Relaxed structures from a DFT study of As on Al's site in Al2O3 (R-3c)

They can include metastable forms and reference structures, such as a clean host or a free molecule. Learned potentials proposed many of the starting structures, and made any amorphous part.

A periodic cell (Al31AsO48, charge -4), relaxed in HSE06:
80
Lattice="-4.7595 -8.2436 0 -9.5189 0 0 -4.7595 -2.7479 -8.6638" pbc="T T T"
Al -9.499 -8.265 -8.424
Al -14.239 -8.212 -8.429
Al -7.175 -4.155 -8.439
Al -11.765 -4.132 -8.387
O -10.851 -5.684 -7.687
O -11.031 -2.515 -7.69
O -13.373 -9.566 -7.592
O -8.388 -9.341 -7.639
O -11.141 -8.385 -7.575
O -15.808 -8.291 -7.587
O -8.753 -6.767 -7.605
O -13.521 -6.747 -7.575
O -6.357 -5.584 -7.624
O -8.822 -4.245 -7.601
O -6.647 -2.66 -7.644
As -13.909 -3.567 -7.457
Al -7.146 -6.936 -6.762
Al -9.479 -2.703 -6.758
Al -11.908 -6.906 -6.712
O -12.311 -4.243 -6.723
Al -16.735 -9.656 -6.286
Al -11.768 -9.716 -6.272
Al -9.5 -5.526 -6.304
Al -14.374 -5.475 -6.177
O -14.996 -9.746 -5.425
O -12.606 -8.23 -5.414
O -7.87 -8.114 -5.409
O -15.223 -6.914 -5.401
O -10.435 -6.878 -5.423
O -7.887 -5.626 -5.4
O -10.198 -4.039 -5.419
O -8.063 -2.775 -5.409
O -10.296 -9.689 -5.294
O -12.73 -5.842 -5.251
O -5.555 -4.197 -5.11
O -12.696 -2.542 -5.125
Al -11.99 -4.164 -4.923
Al -14.259 -8.281 -4.585
Al -9.522 -8.268 -4.569
Al -7.186 -4.145 -4.523
Al -4.766 -2.758 -4.247
Al -7.139 -6.894 -4.099
Al -9.55 -2.771 -4.102
Al -11.901 -6.902 -4.043
O -6.22 -8.266 -3.265
O -8.787 -6.974 -3.263
O -11.128 -5.413 -3.268
O -3.813 -4.135 -3.281
O -10.965 -8.235 -3.228
O -13.579 -7.033 -3.227
O -6.456 -5.467 -3.15
O -8.597 -4.14 -3.248
O -6.421 -2.873 -3.211
O -11.092 -2.848 -3.178
O -8.788 -1.291 -3.248
O -4.065 -1.234 -3.211
Al -9.516 -5.504 -2.408
Al -4.731 -5.494 -2.435
Al -7.131 -1.39 -2.399
Al -2.397 -1.389 -2.443
Al -11.871 -4.117 -2.06
Al -14.252 -8.262 -1.894
Al -9.522 -8.25 -1.943
Al -7.112 -4.141 -1.922
O -12.526 -8.291 -1.22
O -12.779 -5.471 -1.179
O -7.896 -8.353 -1.133
O -5.465 -6.79 -1.053
O -10.21 -6.735 -1.123
O -8.037 -5.497 -1.067
O -5.452 -4.279 -1.117
O -10.21 -4.228 -1.106
O -7.83 -2.666 -1.106
O -3.122 -2.65 -1.127
O -10.492 -1.376 -1.122
O -5.653 -1.399 -1.079
Al -11.862 -6.812 -0.259
Al -4.724 -2.808 -0.273
Al -7.15 -6.912 -0.218
Al -9.499 -2.739 -0.223

A periodic cell (Al31AsO48, charge +2), relaxed in DD-RSH-CAM:
80
Lattice="-4.7595 -8.2436 0 -9.5189 0 0 -4.7595 -2.7479 -8.6638" pbc="T T T"
Al -7.142 -4.166 -8.45
Al -11.857 -4.107 -8.45
Al -14.275 -8.245 -8.433
Al -9.55 -8.222 -8.448
O -13.327 -9.634 -7.592
O -15.952 -8.371 -7.592
O -11.181 -8.373 -7.582
O -8.801 -6.765 -7.586
O -13.547 -6.727 -7.592
O -10.974 -5.484 -7.585
O -6.193 -5.501 -7.584
O -8.776 -4.24 -7.586
O -11.177 -2.616 -7.582
O -8.672 -9.678 -7.521
O -13.554 -4.136 -7.521
O -6.324 -2.676 -7.525
Al -11.882 -6.859 -6.744
Al -7.155 -6.865 -6.745
Al -9.513 -2.768 -6.745
As -4.763 -2.75 -6.667
Al -16.59 -9.58 -6.257
Al -11.959 -9.583 -6.257
Al -14.277 -5.572 -6.258
Al -9.516 -5.497 -6.259
O -5.447 -3.985 -5.451
O -12.865 -2.73 -5.454
O -10.236 -9.779 -5.449
O -14.987 -9.734 -5.416
O -12.633 -8.121 -5.417
O -7.866 -8.141 -5.424
O -15.207 -6.885 -5.416
O -10.442 -6.876 -5.423
O -12.63 -5.608 -5.425
O -7.858 -5.61 -5.423
O -10.25 -4.007 -5.424
O -8.056 -2.745 -5.424
Al -14.276 -8.245 -4.552
Al -9.493 -8.206 -4.558
Al -11.877 -4.162 -4.559
Al -7.18 -4.12 -4.56
Al -11.898 -6.883 -4.092
Al -7.125 -6.866 -4.091
Al -9.526 -2.742 -4.091
Al -4.758 -2.748 -3.96
O -10.958 -8.26 -3.274
O -11.177 -5.392 -3.251
O -6.403 -5.361 -3.275
O -11.189 -2.865 -3.275
O -6.21 -8.244 -3.246
O -13.548 -6.986 -3.245
O -8.775 -6.984 -3.25
O -8.596 -4.112 -3.25
O -3.834 -4.133 -3.248
O -6.417 -2.855 -3.247
O -8.791 -1.259 -3.246
O -4.021 -1.256 -3.248
Al -9.517 -5.497 -2.423
Al -4.767 -5.512 -2.413
Al -7.145 -1.36 -2.412
Al -2.36 -1.376 -2.413
Al -14.276 -8.245 -1.925
Al -9.497 -8.246 -1.92
Al -11.907 -4.139 -1.92
Al -7.144 -4.105 -1.919
O -12.62 -8.351 -1.076
O -7.839 -8.361 -1.059
O -10.223 -6.762 -1.093
O -5.495 -6.76 -1.077
O -12.835 -5.519 -1.059
O -8.069 -5.476 -1.093
O -10.258 -4.256 -1.093
O -5.49 -4.237 -1.089
O -7.878 -2.615 -1.059
O -3.105 -2.645 -1.091
O -10.435 -1.384 -1.077
O -5.675 -1.371 -1.09
Al -11.853 -6.877 -0.288
Al -7.153 -6.831 -0.289
Al -9.544 -2.784 -0.288
Al -4.757 -2.749 -0.241

A periodic cell (Al31AsO48, charge +1, net moment 1 μB), relaxed in DD-RSH-CAM:
80
Lattice="-4.7595 -8.2436 0 -9.5189 0 0 -4.7595 -2.7479 -8.6638" pbc="T T T"
Al -9.537 -8.207 -8.452
Al -7.16 -4.16 -8.452
Al -11.853 -4.124 -8.452
Al -14.276 -8.245 -8.427
O -13.361 -9.617 -7.582
O -8.565 -9.546 -7.584
O -11.172 -8.369 -7.577
O -15.921 -8.35 -7.581
O -13.545 -6.765 -7.581
O -8.79 -6.75 -7.588
O -10.966 -5.499 -7.589
O -6.2 -5.494 -7.578
O -13.499 -4.295 -7.583
O -8.794 -4.24 -7.588
O -11.177 -2.625 -7.578
O -6.487 -2.647 -7.585
Al -11.885 -6.867 -6.742
Al -7.146 -6.863 -6.742
Al -9.519 -2.761 -6.742
As -4.756 -2.749 -6.748
Al -16.601 -9.582 -6.253
Al -11.956 -9.591 -6.253
Al -14.271 -5.563 -6.253
Al -9.517 -5.497 -6.26
O -14.989 -9.732 -5.409
O -10.274 -9.735 -5.399
O -12.633 -8.122 -5.409
O -7.863 -8.132 -5.415
O -15.206 -6.884 -5.409
O -10.442 -6.873 -5.419
O -12.624 -5.614 -5.415
O -7.863 -5.612 -5.419
O -10.246 -4.01 -5.42
O -5.47 -4.037 -5.4
O -12.806 -2.723 -5.399
O -8.063 -2.749 -5.414
Al -14.276 -8.245 -4.555
Al -9.506 -8.22 -4.562
Al -11.879 -4.145 -4.562
Al -7.164 -4.127 -4.562
Al -11.898 -6.874 -4.089
Al -7.133 -6.87 -4.089
Al -9.519 -2.746 -4.089
Al -4.757 -2.749 -4.025
O -10.97 -8.247 -3.253
O -8.786 -6.983 -3.252
O -11.169 -5.385 -3.252
O -6.408 -5.379 -3.253
O -8.594 -4.121 -3.252
O -11.171 -2.862 -3.252
O -6.21 -8.244 -3.245
O -13.549 -6.986 -3.244
O -3.829 -4.123 -3.25
O -6.411 -2.864 -3.249
O -8.791 -1.258 -3.245
O -4.031 -1.257 -3.249
Al -9.516 -5.497 -2.413
Al -4.755 -5.503 -2.414
Al -7.143 -1.374 -2.414
Al -2.373 -1.371 -2.414
Al -14.276 -8.245 -1.921
Al -9.515 -8.244 -1.927
Al -11.896 -4.126 -1.927
Al -7.139 -4.122 -1.927
O -12.625 -8.357 -1.07
O -7.865 -8.363 -1.089
O -10.238 -6.758 -1.089
O -5.487 -6.762 -1.07
O -12.823 -5.495 -1.089
O -8.065 -5.492 -1.088
O -10.247 -4.244 -1.088
O -5.485 -4.236 -1.089
O -7.862 -2.636 -1.089
O -3.107 -2.639 -1.089
O -10.438 -1.376 -1.07
O -5.679 -1.377 -1.089
Al -11.877 -6.862 -0.266
Al -7.155 -6.86 -0.266
Al -9.518 -2.771 -0.266
Al -4.757 -2.75 -0.242

A periodic cell (Al31AsO48), relaxed in DD-RSH-CAM:
80
Lattice="-4.7595 -8.2436 0 -9.5189 0 0 -4.7595 -2.7479 -8.6638" pbc="T T T"
Al -14.274 -8.252 -8.415
Al -9.516 -8.205 -8.443
Al -7.174 -4.153 -8.444
Al -11.855 -4.15 -8.444
O -13.394 -9.607 -7.567
O -8.487 -9.452 -7.61
O -11.159 -8.376 -7.571
O -15.886 -8.334 -7.567
O -13.541 -6.811 -7.569
O -8.779 -6.738 -7.585
O -10.955 -5.523 -7.585
O -6.203 -5.491 -7.571
O -13.45 -4.421 -7.611
O -8.811 -4.245 -7.585
O -11.183 -2.64 -7.571
O -6.608 -2.636 -7.611
As -4.756 -2.754 -6.835
Al -11.89 -6.883 -6.736
Al -7.133 -6.871 -6.736
Al -9.523 -2.757 -6.735
Al -9.515 -5.503 -6.256
Al -16.618 -9.589 -6.244
Al -11.946 -9.61 -6.244
Al -14.261 -5.553 -6.245
O -14.99 -9.737 -5.397
O -12.631 -8.13 -5.396
O -7.862 -8.127 -5.4
O -15.203 -6.888 -5.397
O -10.439 -6.877 -5.412
O -12.612 -5.624 -5.4
O -7.863 -5.618 -5.412
O -10.243 -4.018 -5.412
O -8.069 -2.761 -5.4
O -10.309 -9.708 -5.347
O -5.479 -4.09 -5.347
O -12.756 -2.714 -5.342
Al -14.275 -8.25 -4.554
Al -9.518 -8.237 -4.558
Al -11.88 -4.134 -4.556
Al -7.147 -4.139 -4.557
Al -11.896 -6.875 -4.084
Al -7.135 -6.878 -4.084
Al -9.513 -2.754 -4.083
Al -4.754 -2.756 -4.083
O -6.209 -8.252 -3.237
O -10.983 -8.239 -3.223
O -13.548 -6.991 -3.236
O -8.793 -6.986 -3.249
O -11.16 -5.385 -3.25
O -6.413 -5.404 -3.223
O -8.591 -4.136 -3.25
O -3.82 -4.123 -3.243
O -11.149 -2.864 -3.221
O -6.406 -2.88 -3.244
O -8.788 -1.264 -3.237
O -4.04 -1.26 -3.244
Al -9.514 -5.504 -2.404
Al -4.744 -5.501 -2.411
Al -7.138 -1.393 -2.411
Al -2.384 -1.373 -2.411
Al -14.275 -8.251 -1.912
Al -9.527 -8.249 -1.93
Al -11.888 -4.12 -1.93
Al -7.13 -4.141 -1.93
O -12.63 -8.365 -1.05
O -7.883 -8.368 -1.113
O -10.244 -6.761 -1.082
O -5.481 -6.772 -1.052
O -12.811 -5.485 -1.114
O -8.063 -5.507 -1.083
O -10.238 -4.247 -1.083
O -5.479 -4.245 -1.08
O -7.851 -2.66 -1.114
O -3.106 -2.639 -1.081
O -10.435 -1.376 -1.051
O -5.682 -1.385 -1.08
Al -7.168 -6.882 -0.248
Al -11.883 -6.845 -0.246
Al -9.494 -2.783 -0.249
Al -4.756 -2.755 -0.236

A periodic cell (Al31AsO48, charge -1, net moment 1 μB), relaxed in DD-RSH-CAM:
80
Lattice="-4.7595 -8.2436 0 -9.5189 0 0 -4.7595 -2.7479 -8.6638" pbc="T T T"
Al -9.528 -8.182 -8.455
Al -11.843 -4.161 -8.455
Al -7.204 -4.166 -8.455
Al -14.285 -8.25 -8.41
O -13.417 -9.594 -7.569
O -8.458 -9.373 -7.601
O -11.166 -8.38 -7.577
O -15.883 -8.325 -7.569
O -13.551 -6.827 -7.569
O -8.779 -6.73 -7.591
O -10.96 -5.536 -7.591
O -6.21 -5.485 -7.578
O -13.41 -4.491 -7.6
O -8.835 -4.243 -7.59
O -11.197 -2.64 -7.577
O -6.705 -2.644 -7.6
As -4.764 -2.755 -7.365
Al -11.91 -6.891 -6.73
Al -7.129 -6.875 -6.731
Al -9.533 -2.742 -6.731
Al -9.525 -5.504 -6.261
Al -16.673 -9.623 -6.209
Al -11.904 -9.635 -6.21
Al -14.277 -5.499 -6.21
O -15.003 -9.735 -5.396
O -12.64 -8.135 -5.396
O -7.866 -8.116 -5.392
O -15.209 -6.888 -5.395
O -10.447 -6.871 -5.413
O -12.615 -5.635 -5.392
O -7.879 -5.621 -5.413
O -10.246 -4.023 -5.414
O -8.093 -2.763 -5.391
O -10.348 -9.656 -5.298
O -5.517 -4.143 -5.297
O -12.708 -2.715 -5.295
Al -14.283 -8.252 -4.555
Al -9.535 -8.247 -4.562
Al -11.893 -4.123 -4.561
Al -7.142 -4.143 -4.561
Al -4.766 -2.756 -4.266
Al -11.907 -6.871 -4.084
Al -7.149 -6.881 -4.084
Al -9.52 -2.756 -4.084
O -8.603 -4.142 -3.251
O -3.822 -4.122 -3.253
O -6.42 -2.887 -3.252
O -4.052 -1.254 -3.252
O -6.216 -8.254 -3.235
O -11 -8.217 -3.2
O -13.561 -6.991 -3.234
O -8.806 -6.98 -3.249
O -11.164 -5.384 -3.25
O -6.436 -5.423 -3.199
O -11.137 -2.867 -3.198
O -8.796 -1.261 -3.234
Al -9.524 -5.503 -2.401
Al -4.751 -5.484 -2.431
Al -7.135 -1.402 -2.431
Al -2.408 -1.378 -2.431
Al -14.284 -8.252 -1.89
Al -9.537 -8.255 -1.946
Al -11.901 -4.117 -1.946
Al -7.135 -4.14 -1.946
O -12.621 -8.362 -1.055
O -7.897 -8.369 -1.123
O -10.246 -6.761 -1.084
O -5.502 -6.758 -1.057
O -12.819 -5.481 -1.123
O -8.076 -5.502 -1.083
O -10.25 -4.251 -1.084
O -5.486 -4.237 -1.084
O -7.857 -2.663 -1.125
O -3.122 -2.641 -1.085
O -10.451 -1.394 -1.056
O -5.687 -1.392 -1.083
Al -7.202 -6.877 -0.24
Al -11.874 -6.828 -0.24
Al -9.496 -2.806 -0.24
Al -4.764 -2.756 -0.239

A periodic cell (Al31AsO48, charge -2), relaxed in DD-RSH-CAM:
80
Lattice="-4.7595 -8.2436 0 -9.5189 0 0 -4.7595 -2.7479 -8.6638" pbc="T T T"
Al -9.526 -8.17 -8.464
Al -11.833 -4.168 -8.464
Al -7.213 -4.172 -8.463
Al -14.283 -8.251 -8.405
O -13.429 -9.593 -7.571
O -8.432 -9.34 -7.631
O -11.164 -8.378 -7.571
O -15.872 -8.316 -7.573
O -13.549 -6.84 -7.572
O -8.777 -6.725 -7.587
O -10.958 -5.54 -7.587
O -6.213 -5.487 -7.571
O -13.396 -4.531 -7.632
O -8.838 -4.243 -7.587
As -4.764 -2.755 -7.578
O -11.195 -2.643 -7.571
O -6.745 -2.638 -7.629
Al -11.919 -6.898 -6.719
Al -7.12 -6.881 -6.719
Al -9.534 -2.733 -6.718
Al -9.524 -5.503 -6.259
Al -16.704 -9.646 -6.207
Al -11.869 -9.648 -6.206
Al -14.282 -5.461 -6.208
O -15.006 -9.735 -5.387
O -12.64 -8.137 -5.386
O -7.872 -8.118 -5.396
O -15.206 -6.885 -5.386
O -10.447 -6.866 -5.412
O -12.614 -5.629 -5.396
O -7.883 -5.623 -5.412
O -10.244 -4.026 -5.412
O -8.088 -2.766 -5.396
O -10.363 -9.636 -5.253
O -5.528 -4.165 -5.255
O -12.683 -2.713 -5.252
Al -9.539 -8.242 -4.551
Al -11.889 -4.123 -4.551
Al -7.147 -4.147 -4.551
Al -14.284 -8.251 -4.484
Al -4.765 -2.757 -4.325
Al -11.914 -6.873 -4.079
Al -7.142 -6.888 -4.08
Al -9.516 -2.748 -4.079
O -6.228 -8.25 -3.227
O -10.984 -8.206 -3.2
O -13.55 -6.983 -3.228
O -8.802 -6.973 -3.249
O -11.159 -5.391 -3.249
O -6.453 -5.414 -3.201
O -8.612 -4.143 -3.249
O -3.822 -4.13 -3.25
O -11.135 -2.885 -3.2
O -6.426 -2.885 -3.25
O -8.794 -1.274 -3.228
O -4.047 -1.249 -3.249
Al -9.524 -5.503 -2.398
Al -4.759 -5.492 -2.449
Al -7.138 -1.393 -2.449
Al -2.398 -1.382 -2.449
Al -9.532 -8.263 -1.951
Al -11.911 -4.115 -1.951
Al -7.13 -4.131 -1.951
Al -14.284 -8.251 -1.635
O -12.52 -8.365 -1.107
O -7.9 -8.368 -1.13
O -10.236 -6.761 -1.082
O -5.551 -6.67 -1.109
O -12.816 -5.477 -1.132
O -8.081 -5.491 -1.082
O -10.256 -4.261 -1.083
O -5.486 -4.216 -1.081
O -7.856 -2.667 -1.132
O -3.14 -2.652 -1.08
O -10.502 -1.479 -1.109
O -5.668 -1.401 -1.081
Al -7.219 -6.869 -0.239
Al -11.86 -6.816 -0.24
Al -9.494 -2.825 -0.241
Al -4.765 -2.756 -0.239

A periodic cell (Al31AsO48, charge -3, net moment 1 μB), relaxed in DD-RSH-CAM:
80
Lattice="-4.7595 -8.2436 0 -9.5189 0 0 -4.7595 -2.7479 -8.6638" pbc="T T T"
Al -9.547 -8.143 -8.451
Al -14.277 -8.269 -8.411
Al -11.877 -4.115 -8.422
Al -7.181 -4.145 -8.414
O -13.438 -9.574 -7.57
O -8.422 -9.211 -7.625
O -11.163 -8.355 -7.569
O -15.854 -8.3 -7.578
O -13.542 -6.904 -7.571
O -8.789 -6.691 -7.581
O -10.969 -5.511 -7.579
O -6.234 -5.515 -7.559
O -13.439 -4.672 -7.613
O -8.838 -4.235 -7.573
As -4.468 -2.783 -7.578
O -11.123 -2.601 -7.573
O -6.799 -2.622 -7.62
Al -11.928 -6.894 -6.722
Al -7.131 -6.891 -6.721
Al -9.493 -2.709 -6.712
Al -9.522 -5.488 -6.258
Al -16.702 -9.658 -6.214
Al -11.812 -9.673 -6.232
Al -14.3 -5.471 -6.195
O -14.991 -9.727 -5.374
O -12.613 -8.146 -5.379
O -7.861 -8.111 -5.393
O -15.201 -6.884 -5.375
O -10.433 -6.857 -5.414
O -12.607 -5.627 -5.393
O -7.876 -5.613 -5.402
O -10.232 -4.017 -5.396
O -8.071 -2.762 -5.382
O -10.319 -9.644 -5.262
O -5.513 -4.153 -5.248
O -12.635 -2.691 -5.177
Al -9.525 -8.238 -4.551
Al -14.266 -8.251 -4.456
Al -11.869 -4.13 -4.532
Al -7.132 -4.139 -4.545
Al -4.74 -2.751 -4.312
Al -11.901 -6.875 -4.091
Al -7.127 -6.887 -4.076
Al -9.504 -2.736 -4.073
O -13.533 -6.961 -3.253
O -8.786 -6.962 -3.25
O -11.145 -5.389 -3.253
O -10.946 -8.203 -3.231
O -6.227 -8.247 -3.233
O -6.437 -5.407 -3.194
O -8.598 -4.137 -3.241
O -3.812 -4.125 -3.239
O -11.111 -2.88 -3.168
O -6.411 -2.876 -3.243
O -8.775 -1.278 -3.228
O -4.033 -1.242 -3.236
Al -9.511 -5.501 -2.397
Al -4.741 -5.502 -2.445
Al -7.118 -1.378 -2.45
Al -2.381 -1.363 -2.426
Al -9.521 -8.258 -1.949
Al -11.909 -4.097 -1.942
Al -7.123 -4.118 -1.941
Al -14.238 -8.258 -1.493
O -12.438 -8.317 -1.208
O -7.893 -8.358 -1.138
O -10.225 -6.748 -1.092
O -5.534 -6.667 -1.093
O -12.808 -5.462 -1.145
O -8.065 -5.492 -1.088
O -10.252 -4.266 -1.089
O -5.485 -4.2 -1.072
O -7.861 -2.648 -1.129
O -3.132 -2.638 -1.067
O -10.494 -1.476 -1.081
O -5.662 -1.388 -1.077
Al -7.211 -6.882 -0.212
Al -11.857 -6.792 -0.233
Al -9.505 -2.859 -0.23
Al -4.766 -2.724 -0.226

A periodic cell (Al31AsO48, charge -4), relaxed in DD-RSH-CAM:
80
Lattice="-4.7595 -8.2436 0 -9.5189 0 0 -4.7595 -2.7479 -8.6638" pbc="T T T"
Al -9.497 -8.275 -8.423
Al -14.239 -8.216 -8.43
Al -7.177 -4.156 -8.432
Al -11.714 -4.129 -8.39
O -8.369 -9.343 -7.654
O -10.843 -5.69 -7.687
O -11.012 -2.491 -7.703
O -13.374 -9.565 -7.597
O -11.136 -8.396 -7.569
O -15.809 -8.276 -7.593
O -13.517 -6.764 -7.586
O -8.752 -6.772 -7.605
O -6.356 -5.571 -7.599
O -8.824 -4.251 -7.595
O -6.664 -2.659 -7.644
As -13.879 -3.614 -7.447
Al -7.152 -6.938 -6.768
O -12.258 -4.196 -6.751
Al -9.475 -2.691 -6.757
Al -11.913 -6.92 -6.717
Al -16.741 -9.655 -6.287
Al -11.763 -9.722 -6.269
Al -9.501 -5.527 -6.304
Al -14.418 -5.482 -6.156
O -14.996 -9.747 -5.421
O -12.609 -8.222 -5.414
O -7.873 -8.114 -5.412
O -15.229 -6.918 -5.388
O -10.442 -6.881 -5.426
O -7.897 -5.63 -5.392
O -10.2 -4.036 -5.416
O -8.072 -2.77 -5.407
O -10.3 -9.692 -5.283
O -12.725 -5.82 -5.278
O -5.579 -4.191 -5.1
O -12.705 -2.546 -5.127
Al -11.994 -4.156 -4.98
Al -14.259 -8.286 -4.576
Al -9.528 -8.269 -4.561
Al -7.202 -4.143 -4.513
Al -4.771 -2.762 -4.244
Al -11.905 -6.889 -4.05
Al -7.143 -6.895 -4.095
Al -9.561 -2.77 -4.097
O -6.222 -8.264 -3.26
O -8.789 -6.978 -3.264
O -11.13 -5.417 -3.261
O -8.6 -4.14 -3.25
O -3.821 -4.134 -3.277
O -10.968 -8.231 -3.228
O -13.578 -7.027 -3.234
O -6.429 -2.872 -3.203
O -11.093 -2.838 -3.166
O -8.794 -1.287 -3.248
O -4.063 -1.229 -3.207
O -6.457 -5.465 -3.147
Al -9.519 -5.506 -2.409
Al -4.729 -5.493 -2.429
Al -7.138 -1.389 -2.398
Al -2.395 -1.386 -2.429
Al -11.875 -4.117 -2.078
Al -14.254 -8.257 -1.891
Al -9.519 -8.251 -1.948
Al -7.108 -4.144 -1.921
O -12.53 -8.296 -1.217
O -12.777 -5.471 -1.185
O -7.898 -8.354 -1.133
O -10.207 -6.733 -1.132
O -8.037 -5.5 -1.07
O -5.45 -4.286 -1.112
O -10.207 -4.232 -1.109
O -7.822 -2.669 -1.113
O -3.123 -2.648 -1.12
O -10.492 -1.374 -1.111
O -5.649 -1.401 -1.075
O -5.462 -6.79 -1.047
Al -11.853 -6.806 -0.268
Al -4.716 -2.822 -0.269
Al -7.155 -6.916 -0.214
Al -9.481 -2.758 -0.238

A periodic cell (Al31AsO48, charge -3, atomic moments summing to 0.6 μB), relaxed in r2SCAN:
80
Lattice="-4.7595 -8.2436 0 -9.5189 0 0 -4.7595 -2.7479 -8.6638" pbc="T T T"
Al -11.796 -4.143 -8.45
Al -14.305 -8.232 -8.416
Al -9.527 -8.195 -8.414
Al -7.122 -4.142 -8.417
O -13.486 -9.548 -7.565
O -8.409 -9.291 -7.604
O -15.859 -8.31 -7.566
O -11.18 -8.326 -7.56
O -13.543 -6.85 -7.572
O -8.765 -6.718 -7.573
O -6.211 -5.56 -7.573
O -10.921 -5.531 -7.582
O -13.272 -4.594 -7.602
O -8.8 -4.229 -7.577
As -4.923 -2.975 -7.576
O -11.172 -2.64 -7.569
O -6.853 -2.516 -7.596
Al -11.921 -6.862 -6.719
Al -7.121 -6.911 -6.709
Al -9.523 -2.713 -6.722
Al -9.51 -5.498 -6.258
Al -16.747 -9.664 -6.233
Al -11.873 -9.608 -6.196
Al -14.289 -5.442 -6.218
O -15.031 -9.729 -5.379
O -12.644 -8.129 -5.374
O -7.872 -8.12 -5.378
O -15.199 -6.885 -5.374
O -10.438 -6.861 -5.402
O -12.616 -5.631 -5.385
O -7.881 -5.617 -5.396
O -10.244 -4.027 -5.416
O -8.089 -2.752 -5.386
O -10.352 -9.644 -5.267
O -12.721 -2.736 -5.284
O -5.53 -4.194 -5.195
Al -9.533 -8.244 -4.551
Al -11.896 -4.125 -4.558
Al -14.291 -8.25 -4.458
Al -7.163 -4.137 -4.538
Al -4.772 -2.763 -4.309
Al -11.92 -6.875 -4.072
Al -7.134 -6.885 -4.07
Al -9.529 -2.74 -4.087
O -11.158 -5.397 -3.251
O -8.618 -4.136 -3.253
O -10.982 -8.208 -3.199
O -6.238 -8.247 -3.22
O -13.548 -6.973 -3.222
O -8.799 -6.971 -3.242
O -6.46 -5.42 -3.173
O -3.831 -4.123 -3.239
O -11.156 -2.903 -3.238
O -6.416 -2.872 -3.243
O -8.782 -1.282 -3.246
O -4.046 -1.263 -3.249
Al -9.528 -5.5 -2.4
Al -4.755 -5.497 -2.426
Al -7.149 -1.383 -2.443
Al -2.394 -1.395 -2.45
Al -9.52 -8.26 -1.94
Al -11.911 -4.112 -1.948
Al -7.115 -4.122 -1.941
Al -14.312 -8.274 -1.504
O -10.492 -1.577 -1.221
O -12.517 -8.356 -1.096
O -7.875 -8.357 -1.127
O -10.244 -6.762 -1.088
O -5.56 -6.657 -1.084
O -12.811 -5.476 -1.133
O -8.086 -5.472 -1.089
O -10.255 -4.26 -1.091
O -5.48 -4.208 -1.07
O -7.847 -2.66 -1.141
O -3.127 -2.65 -1.078
O -5.647 -1.393 -1.075
Al -11.878 -6.807 -0.212
Al -7.24 -6.826 -0.229
Al -9.474 -2.818 -0.231
Al -4.731 -2.752 -0.226
